Relaxed structures: Al2O3

In Al2O3, one Al atom in 12 (site 6 of 6) was replaced by Cd, Sn or Hg. All runs used one cell of 30 atoms, in which the atoms and the lattice relaxed.

Al2O3 (Pm), relaxed in r2SCAN:
{"group": "Pm", "cell": {"a": 7.202, "b": 3.043, "c": 7.586, "beta": 90.67}, "sites": [["Al", "1a", 0.5721, 0, 0.4555], ["Al", "1a", 0.6185, 0, 0.8974], ["Al", "1a", 0.9977, 0, 0.6143], ["Al", "1a", 0.9984, 0, 0.0001], ["Al", "1b", 0.3114, 0.5, 0.7577], ["Al", "1b", 0.7963, 0.5, 0.2465], ["O", "1a", 0.1891, 0, 0.8517], ["O", "1a", 0.4602, 0, 0.6553], ["O", "1a", 0.7435, 0, 0.1095], ["O", "1a", 0.8314, 0, 0.4286], ["O", "1a", 0.843, 0, 0.7974], ["O", "1b", 0.0189, 0.5, 0.1232], ["O", "1b", 0.1204, 0.5, 0.584], ["O", "1b", 0.502, 0.5, 0.9198], ["O", "1b", 0.5553, 0.5, 0.3467]]}

Al2O3 (Pm), relaxed in r2SCAN+rVV10:
{"group": "Pm", "cell": {"a": 7.181, "b": 3.037, "c": 7.56, "beta": 90.84}, "sites": [["Al", "1a", 0.3114, 0, 0.7574], ["Al", "1a", 0.797, 0, 0.2474], ["Al", "1b", 0.5706, 0.5, 0.4545], ["Al", "1b", 0.6181, 0.5, 0.8972], ["Al", "1b", 0.9983, 0.5, 0.6146], ["Al", "1b", 0.9989, 0.5, 0.0011], ["O", "1a", 0.0208, 0, 0.1248], ["O", "1a", 0.1213, 0, 0.5821], ["O", "1a", 0.5011, 0, 0.9213], ["O", "1a", 0.5536, 0, 0.345], ["O", "1b", 0.1885, 0.5, 0.8509], ["O", "1b", 0.4607, 0.5, 0.6557], ["O", "1b", 0.7445, 0.5, 0.1096], ["O", "1b", 0.8307, 0.5, 0.4288], ["O", "1b", 0.8427, 0.5, 0.7972]]}

Al2O3 (Pm), relaxed in HSE12s:
{"group": "Pm", "cell": {"a": 7.159, "b": 3.029, "c": 7.547, "beta": 90.61}, "sites": [["Al", "1a", 0.5726, 0, 0.4555], ["Al", "1a", 0.6186, 0, 0.8976], ["Al", "1a", 0.9975, 0, 0.6145], ["Al", "1a", 0.9982, 0, 0.9997], ["Al", "1b", 0.3115, 0.5, 0.7576], ["Al", "1b", 0.7961, 0.5, 0.2463], ["O", "1a", 0.1894, 0, 0.8518], ["O", "1a", 0.4601, 0, 0.6549], ["O", "1a", 0.7432, 0, 0.1098], ["O", "1a", 0.8314, 0, 0.4288], ["O", "1a", 0.8432, 0, 0.7979], ["O", "1b", 0.0175, 0.5, 0.1221], ["O", "1b", 0.1197, 0.5, 0.5853], ["O", "1b", 0.5028, 0.5, 0.9184], ["O", "1b", 0.5564, 0.5, 0.3474]]}

Cd substituting for Al (site 6 of 6) in Al2O3 (Pm), 1 in 12, spin-polarized, relaxed in r2SCAN:
30
Lattice="0 -6.251 0 7.4241 0 0.0064 -0.0703 -3.1255 7.5203" pbc="T T T"
O 5.502 -6.22 0.834
O 5.502 -3.156 0.834
O 0.035 -1.563 0.796
O 0.049 -4.688 0.945
Al 5.888 -1.563 1.817
Al 5.888 -4.688 1.888
O 4.163 -1.563 2.6
O 4.21 -4.688 2.78
O 6.165 -6.316 3.214
O 6.165 -3.06 3.214
Al 4.332 -6.299 3.464
Al 4.332 -3.077 3.464
O 0.873 -7.814 4.294
O 0.599 -4.688 4.321
Al 7.353 -6.323 4.631
Al 7.353 -3.054 4.631
O 3.53 -6.439 4.992
O 3.53 -2.938 4.992
Cd 2.254 -4.688 5.647
Al 2.275 -7.814 5.716
O 6.172 -6.32 5.986
O 6.172 -3.056 5.986
O 1.213 -6.442 6.372
O 1.213 -2.934 6.372
Al 4.533 -6.324 6.725
Al 4.533 -3.053 6.725
O 3.622 -7.814 7.04
O 3.867 -4.688 6.987
Al 7.257 -9.336 7.508
Al 7.257 -6.292 7.508

Cd substituting for Al (site 6 of 6) in Al2O3 (Pm), 1 in 12, spin-polarized, relaxed in PBEsol:
30
Lattice="0 -6.2636 0 7.4425 0 -0.0092 -0.0862 -3.1318 7.5291" pbc="T T T"
O 5.517 -6.23 0.826
O 5.517 -3.165 0.826
O 0.04 -1.566 0.798
O 0.059 -4.698 0.946
Al 5.911 -1.566 1.814
Al 5.917 -4.698 1.894
O 4.181 -1.566 2.599
O 4.226 -4.698 2.778
O 6.193 -6.325 3.203
O 6.193 -3.071 3.203
Al 4.353 -6.311 3.47
Al 4.353 -3.085 3.47
O 0.88 -7.83 4.28
O 0.606 -4.698 4.318
Al 7.377 -6.336 4.64
Al 7.377 -3.059 4.64
O 3.515 -6.451 4.99
O 3.515 -2.944 4.99
Al 2.265 -7.83 5.695
Cd 2.246 -4.698 5.651
O 6.158 -6.334 5.973
O 6.158 -3.062 5.973
O 1.179 -6.454 6.35
O 1.179 -2.942 6.35
Al 4.517 -6.335 6.727
Al 4.517 -3.06 6.727
O 3.594 -7.829 7.046
O 3.845 -4.698 6.995
Al 7.245 -9.354 7.499
Al 7.245 -6.305 7.499

Cd substituting for Al (site 6 of 6) in Al2O3 (Pm), 1 in 12, spin-polarized, relaxed in r2SCAN+rVV10:
30
Lattice="0 -6.2378 0 7.401 0 -0.0063 -0.0828 -3.1189 7.4958" pbc="T T T"
O 5.49 -6.207 0.824
O 5.49 -3.15 0.824
O 0.048 -1.559 0.807
O 0.063 -4.678 0.955
Al 5.872 -1.559 1.808
Al 5.875 -4.678 1.882
O 4.135 -1.559 2.571
O 4.18 -4.678 2.751
O 6.137 -6.302 3.195
O 6.137 -3.055 3.195
Al 4.3 -6.286 3.436
Al 4.3 -3.071 3.436
O 0.87 -7.797 4.266
O 0.595 -4.678 4.292
Al 7.327 -6.31 4.608
Al 7.327 -3.047 4.608
O 3.506 -6.426 4.968
O 3.506 -2.931 4.968
Cd 2.239 -4.678 5.62
Al 2.259 -7.797 5.685
O 6.141 -6.305 5.956
O 6.141 -3.052 5.956
O 1.195 -6.428 6.342
O 1.195 -2.929 6.342
Al 4.506 -6.311 6.698
Al 4.506 -3.046 6.698
O 3.592 -7.797 7.018
O 3.836 -4.678 6.967
Al 7.227 -9.316 7.479
Al 7.227 -6.278 7.479

Cd substituting for Al (site 6 of 6) in Al2O3 (Pm), 1 in 12, spin-polarized, relaxed in HSE06:
30
Lattice="0 -6.25 0 7.4185 0 0.0086 -0.068 -3.125 7.5151" pbc="T T T"
O 5.489 -6.224 0.832
O 5.489 -3.151 0.832
O 0.027 -1.563 0.795
O 0.038 -4.688 0.937
Al 5.883 -1.563 1.821
Al 5.877 -4.688 1.875
O 4.161 -1.563 2.608
O 4.215 -4.688 2.783
O 6.165 -6.32 3.21
O 6.165 -3.055 3.21
Al 4.339 -6.298 3.465
Al 4.339 -3.077 3.465
O 0.876 -7.813 4.301
O 0.602 -4.688 4.324
Al 7.352 -6.321 4.629
Al 7.352 -3.054 4.629
O 3.535 -6.428 4.994
O 3.535 -2.947 4.994
Cd 2.25 -4.688 5.641
Al 2.266 -7.813 5.722
O 6.172 -6.318 5.983
O 6.172 -3.057 5.983
O 1.22 -6.434 6.374
O 1.22 -2.941 6.374
Al 4.533 -6.328 6.713
Al 4.533 -3.048 6.713
O 3.622 -7.813 7.031
O 3.857 -4.688 6.98
Al 7.252 -9.335 7.503
Al 7.252 -6.29 7.503

Cd substituting for Al (site 6 of 6) in Al2O3 (Pm), 1 in 12, spin-polarized, relaxed in HSE12s:
30
Lattice="0 -6.2183 0 7.4536 0 0.0499 -0.0264 -3.1092 7.5073" pbc="T T T"
O 5.475 -6.216 0.836
O 5.475 -3.112 0.836
O 7.444 -1.555 0.862
O 7.417 -4.664 0.981
Al 5.826 -4.664 1.819
Al 5.879 -1.555 1.839
O 4.134 -1.555 2.625
O 4.236 -4.664 2.787
O 6.154 -6.335 3.212
O 6.154 -2.992 3.212
Al 4.349 -6.27 3.474
Al 4.349 -3.058 3.474
O 0.554 -4.664 4.29
O 0.873 -7.773 4.395
Al 7.354 -6.275 4.569
Al 7.354 -3.052 4.569
O 3.651 -6.353 5.046
O 3.651 -2.975 5.046
Cd 2.252 -4.664 5.606
Al 2.286 -7.773 5.869
O 6.306 -6.29 6.014
O 6.306 -3.038 6.014
O 1.375 -6.388 6.53
O 1.375 -2.939 6.53
Al 4.653 -6.32 6.68
Al 4.653 -3.007 6.68
O 3.747 -7.773 7.037
O 3.996 -4.664 6.992
Al 7.372 -9.296 7.536
Al 7.372 -6.25 7.536

Sn substituting for Al (site 6 of 6) in Al2O3 (Pm), 1 in 12, spin-polarized, relaxed in r2SCAN:
30
Lattice="0 -6.2211 0 7.459 0 0.1273 0.0552 -3.1105 7.6434" pbc="T T T"
O 0.031 -1.555 0.82
O 5.526 -6.204 0.933
O 0.044 -4.666 0.919
O 5.526 -3.128 0.933
Al 5.884 -4.666 1.918
Al 5.896 -1.555 1.915
O 4.144 -1.555 2.671
O 4.267 -4.666 2.879
O 6.181 -6.344 3.333
O 6.181 -2.988 3.333
Al 4.35 -6.285 3.563
Al 4.35 -3.047 3.563
O 0.534 -4.666 4.436
O 0.888 -7.776 4.529
Al 7.337 -6.293 4.718
Al 7.337 -3.038 4.718
O 3.689 -6.463 5.152
O 3.689 -2.868 5.152
Sn 2.386 -4.666 5.682
Al 2.444 -7.776 5.955
O 6.378 -6.295 6.224
O 6.378 -3.037 6.224
O 1.519 -6.313 6.648
O 1.519 -3.018 6.648
Al 4.713 -6.273 6.94
Al 4.713 -3.059 6.94
O 3.98 -4.666 7.051
O 3.825 -7.776 7.241
Al 7.465 -9.306 7.738
Al 7.465 -6.246 7.738

Sn substituting for Al (site 6 of 6) in Al2O3 (Pm), 1 in 12, spin-polarized, relaxed in PBEsol (doubtful):
30
Lattice="0 -6.2346 0 7.4794 0 0.1035 0.0306 -3.1173 7.6559" pbc="T T T"
O 0.035 -1.559 0.827
O 5.55 -6.205 0.919
O 5.55 -3.147 0.919
O 0.061 -4.676 0.951
Al 5.925 -4.676 1.944
Al 5.915 -1.559 1.895
O 4.161 -1.559 2.645
O 4.263 -4.676 2.867
O 6.198 -6.342 3.321
O 6.198 -3.01 3.321
Al 4.357 -6.299 3.55
Al 4.357 -3.053 3.55
O 0.565 -4.676 4.413
O 0.887 -7.793 4.518
Al 7.362 -6.303 4.72
Al 7.362 -3.049 4.72
O 3.636 -6.466 5.124
O 3.636 -2.885 5.124
Sn 2.367 -4.676 5.715
Al 2.405 -7.793 5.928
O 6.365 -6.306 6.208
O 6.365 -3.046 6.208
O 1.472 -6.347 6.644
O 1.472 -3.005 6.644
Al 4.704 -6.292 6.94
Al 4.704 -3.06 6.94
O 3.985 -4.676 7.076
O 3.798 -7.793 7.22
Al 7.45 -9.318 7.739
Al 7.45 -6.269 7.739

Sn substituting for Al (site 6 of 6) in Al2O3 (Pm), 1 in 12, spin-polarized, relaxed in r2SCAN+rVV10:
30
Lattice="0 -6.2106 0 7.4309 0 0.1121 0.0398 -3.1053 7.6147" pbc="T T T"
O 0.043 -1.553 0.833
O 5.511 -6.192 0.918
O 0.059 -4.658 0.931
O 5.511 -3.124 0.918
Al 5.869 -4.658 1.913
Al 5.872 -1.553 1.897
O 4.11 -1.553 2.638
O 4.233 -4.658 2.847
O 6.146 -6.331 3.31
O 6.146 -2.985 3.31
Al 4.313 -6.274 3.532
Al 4.313 -3.042 3.532
O 0.526 -4.658 4.408
O 0.887 -7.763 4.505
Al 7.304 -6.284 4.69
Al 7.304 -3.032 4.69
O 3.666 -6.455 5.125
O 3.666 -2.861 5.125
Sn 2.368 -4.658 5.646
Al 2.417 -7.763 5.922
O 6.342 -6.286 6.189
O 6.342 -3.03 6.189
O 1.497 -6.298 6.614
O 1.497 -3.018 6.614
Al 4.678 -6.265 6.904
Al 4.678 -3.051 6.904
O 3.947 -4.658 7.024
O 3.787 -7.763 7.215
Al 7.427 -9.291 7.704
Al 7.427 -6.236 7.704

Hg substituting for Al (site 6 of 6) in Al2O3 (Pm), 1 in 12, spin-polarized, relaxed in r2SCAN:
30
Lattice="0 -6.2906 0 7.4417 0 0.0044 -0.0732 -3.1453 7.516" pbc="T T T"
O 5.515 -6.259 0.832
O 5.515 -3.177 0.832
O 0.026 -1.573 0.779
O 0.041 -4.718 0.952
Al 5.898 -1.573 1.805
Al 5.894 -4.718 1.877
O 4.182 -1.573 2.587
O 4.232 -4.718 2.79
O 6.181 -6.361 3.21
O 6.181 -3.075 3.21
Al 4.349 -6.344 3.453
Al 4.349 -3.092 3.453
O 0.871 -7.863 4.284
O 0.577 -4.718 4.354
Al 7.36 -6.377 4.626
Al 7.36 -3.059 4.626
O 3.555 -6.516 4.981
O 3.555 -2.92 4.981
Al 2.295 -7.863 5.701
Hg 2.233 -4.718 5.672
O 6.187 -6.368 5.983
O 6.187 -3.068 5.983
O 1.206 -6.526 6.379
O 1.206 -2.91 6.379
Al 4.544 -6.369 6.716
Al 4.544 -3.067 6.716
O 3.887 -4.718 6.949
O 3.636 -7.863 7.042
Al 7.262 -9.387 7.509
Al 7.262 -6.34 7.509

Hg substituting for Al (site 6 of 6) in Al2O3 (Pm), 1 in 12, spin-polarized, relaxed in PBEsol:
30
Lattice="0 -6.2978 0 7.4666 0 -0.0104 -0.0884 -3.1489 7.5274" pbc="T T T"
O 5.534 -6.262 0.826
O 5.534 -3.185 0.826
O 0.028 -1.574 0.784
O 0.051 -4.723 0.957
Al 5.925 -1.574 1.804
Al 5.93 -4.723 1.887
O 4.199 -1.574 2.583
O 4.25 -4.723 2.789
O 6.21 -6.365 3.201
O 6.21 -3.081 3.201
Al 4.372 -6.351 3.458
Al 4.372 -3.096 3.458
O 0.877 -7.872 4.271
O 0.58 -4.723 4.348
Al 7.39 -6.385 4.634
Al 7.39 -3.062 4.634
O 3.545 -6.526 4.982
O 3.545 -2.921 4.982
Al 2.283 -7.872 5.689
Hg 2.236 -4.723 5.665
O 6.181 -6.377 5.975
O 6.181 -3.07 5.975
O 1.174 -6.53 6.363
O 1.174 -2.917 6.363
Al 4.536 -6.377 6.722
Al 4.536 -3.07 6.722
O 3.876 -4.723 6.959
O 3.612 -7.872 7.051
Al 7.258 -9.398 7.505
Al 7.258 -6.347 7.505

Hg substituting for Al (site 6 of 6) in Al2O3 (Pm), 1 in 12, spin-polarized, relaxed in r2SCAN+rVV10:
30
Lattice="0 -6.2761 0 7.4222 0 -0.0031 -0.0806 -3.138 7.495" pbc="T T T"
O 5.506 -6.243 0.826
O 5.506 -3.171 0.826
O 0.038 -1.569 0.788
O 0.054 -4.707 0.963
Al 5.884 -1.569 1.798
Al 5.884 -4.707 1.876
O 4.155 -1.569 2.561
O 4.205 -4.707 2.766
O 6.155 -6.346 3.195
O 6.155 -3.068 3.195
Al 4.32 -6.329 3.43
Al 4.32 -3.085 3.43
O 0.869 -7.845 4.26
O 0.573 -4.707 4.326
Al 7.338 -6.362 4.604
Al 7.338 -3.052 4.604
O 3.537 -6.502 4.963
O 3.537 -2.912 4.963
Al 2.286 -7.845 5.68
Hg 2.223 -4.707 5.65
O 6.165 -6.352 5.961
O 6.165 -3.062 5.961
O 1.198 -6.511 6.358
O 1.198 -2.903 6.358
Al 4.526 -6.354 6.696
Al 4.526 -3.06 6.696
O 3.867 -4.707 6.936
O 3.616 -7.845 7.026
Al 7.242 -9.365 7.488
Al 7.242 -6.325 7.488
